Relaxed structures: Cu2ZnSnS4

In Cu2ZnSnS4, one Cu atom in 8 (site 2 of 2) was replaced by Na or Re. All runs used one cell of 32 atoms, in which the atoms and the lattice relaxed.

Na substituting for Cu (site 2 of 2) in Cu2ZnSnS4 (I-4), 1 in 8, relaxed in r2SCAN:
{"group": "I-4", "cell": {"a": 7.752, "c": 21.682}, "sites": [["Cu", "2a", 0, 0, 0], ["Cu", "2c", 0, 0.5, 0.25], ["Cu", "2d", 0, 0.5, 0.75], ["Cu", "8g", 0.2405, 0.7522, 0.1273], ["Na", "2b", 0, 0, 0.5], ["S", "8g", 0.0013, 0.2639, 0.3155], ["S", "8g", 0.003, 0.7599, 0.0635], ["S", "8g", 0.0034, 0.7388, 0.5731], ["S", "8g", 0.0044, 0.255, 0.8115], ["Sn", "4e", 0, 0, 0.2538], ["Sn", "4f", 0, 0.5, 0.5018], ["Zn", "8g", 0.2431, 0.2437, 0.1269]]}

Na substituting for Cu (site 2 of 2) in Cu2ZnSnS4 (I-4), 1 in 8, relaxed in PBEsol:
{"group": "I-4", "cell": {"a": 7.693, "c": 21.566}, "sites": [["Cu", "2a", 0, 0, 0], ["Cu", "2c", 0, 0.5, 0.25], ["Cu", "2d", 0, 0.5, 0.75], ["Cu", "8g", 0.2398, 0.7525, 0.1275], ["Na", "2b", 0, 0, 0.5], ["S", "8g", 0.0025, 0.2673, 0.3159], ["S", "8g", 0.0043, 0.7629, 0.0639], ["S", "8g", 0.0048, 0.7399, 0.5743], ["S", "8g", 0.0057, 0.2575, 0.8116], ["Sn", "4e", 0, 0, 0.2542], ["Sn", "4f", 0, 0.5, 0.5019], ["Zn", "8g", 0.2425, 0.2434, 0.1271]]}

Na substituting for Cu (site 2 of 2) in Cu2ZnSnS4 (I-4), 1 in 8, relaxed in r2SCAN+SOC:
{"group": "I-4", "cell": {"a": 7.751, "c": 21.677}, "sites": [["Cu", "2a", 0, 0, 0], ["Cu", "2c", 0, 0.5, 0.25], ["Cu", "2d", 0, 0.5, 0.75], ["Cu", "8g", 0.2405, 0.7522, 0.1273], ["Na", "2b", 0, 0, 0.5], ["S", "8g", 0.0013, 0.2639, 0.3155], ["S", "8g", 0.003, 0.7598, 0.0635], ["S", "8g", 0.0034, 0.7387, 0.5731], ["S", "8g", 0.0044, 0.2549, 0.8115], ["Sn", "4e", 0, 0, 0.2538], ["Sn", "4f", 0, 0.5, 0.5018], ["Zn", "8g", 0.2431, 0.2437, 0.1269]]}

Na substituting for Cu (site 2 of 2) in Cu2ZnSnS4 (I-4), 1 in 8, relaxed in HSE06:
{"group": "I-4", "cell": {"a": 7.818, "c": 21.738}, "sites": [["Cu", "2a", 0, 0, 0], ["Cu", "2c", 0, 0.5, 0.25], ["Cu", "2d", 0, 0.5, 0.75], ["Cu", "8g", 0.2418, 0.7516, 0.1269], ["Na", "2b", 0, 0, 0.5], ["S", "8g", 0.0001, 0.7415, 0.3149], ["S", "8g", 0.0014, 0.7548, 0.0629], ["S", "8g", 0.0016, 0.7368, 0.5718], ["S", "8g", 0.0027, 0.2513, 0.8114], ["Sn", "4e", 0, 0, 0.2531], ["Sn", "4f", 0, 0.5, 0.5019], ["Zn", "8g", 0.2436, 0.2446, 0.1268]]}

Re substituting for Cu (site 2 of 2) in Cu2ZnSnS4 (I-4), 1 in 8, relaxed in r2SCAN:
{"group": "I-4", "cell": {"a": 7.794, "c": 21.422}, "sites": [["Cu", "2a", 0, 0, 0], ["Cu", "2c", 0, 0.5, 0.25], ["Cu", "2d", 0, 0.5, 0.75], ["Cu", "8g", 0.2451, 0.7453, 0.126], ["Re", "2b", 0, 0, 0.5], ["S", "8g", 0.0009, 0.7626, 0.066], ["S", "8g", 0.0035, 0.2649, 0.8157], ["S", "8g", 0.0037, 0.2597, 0.312], ["S", "8g", 0.0058, 0.7841, 0.5684], ["Sn", "4e", 0, 0, 0.2471], ["Sn", "4f", 0, 0.5, 0.5031], ["Zn", "8g", 0.244, 0.2539, 0.1268]]}

Re substituting for Cu (site 2 of 2) in Cu2ZnSnS4 (I-4), 1 in 8, relaxed in PBEsol:
{"group": "I-4", "cell": {"a": 7.733, "c": 21.283}, "sites": [["Cu", "2a", 0, 0, 0], ["Cu", "2c", 0, 0.5, 0.25], ["Cu", "2d", 0, 0.5, 0.75], ["Cu", "8g", 0.2449, 0.7459, 0.1261], ["Re", "2b", 0, 0, 0.5], ["S", "8g", 0.0023, 0.7654, 0.0659], ["S", "8g", 0.0047, 0.2631, 0.3129], ["S", "8g", 0.0052, 0.2681, 0.8161], ["S", "8g", 0.0069, 0.7841, 0.5687], ["Sn", "4e", 0, 0, 0.2474], ["Sn", "4f", 0, 0.5, 0.5032], ["Zn", "8g", 0.2437, 0.2527, 0.1269]]}

Re substituting for Cu (site 2 of 2) in Cu2ZnSnS4 (I-4), 1 in 8, relaxed in r2SCAN+SOC:
{"group": "I-4", "cell": {"a": 7.794, "c": 21.424}, "sites": [["Cu", "2a", 0, 0, 0], ["Cu", "2c", 0, 0.5, 0.25], ["Cu", "2d", 0, 0.5, 0.75], ["Cu", "8g", 0.245, 0.7455, 0.1261], ["Re", "2b", 0, 0, 0.5], ["S", "8g", 0.001, 0.7626, 0.0659], ["S", "8g", 0.0033, 0.2648, 0.8157], ["S", "8g", 0.0038, 0.2597, 0.312], ["S", "8g", 0.0057, 0.7838, 0.5685], ["Sn", "4e", 0, 0, 0.2471], ["Sn", "4f", 0, 0.5, 0.5031], ["Zn", "8g", 0.2438, 0.254, 0.1269]]}
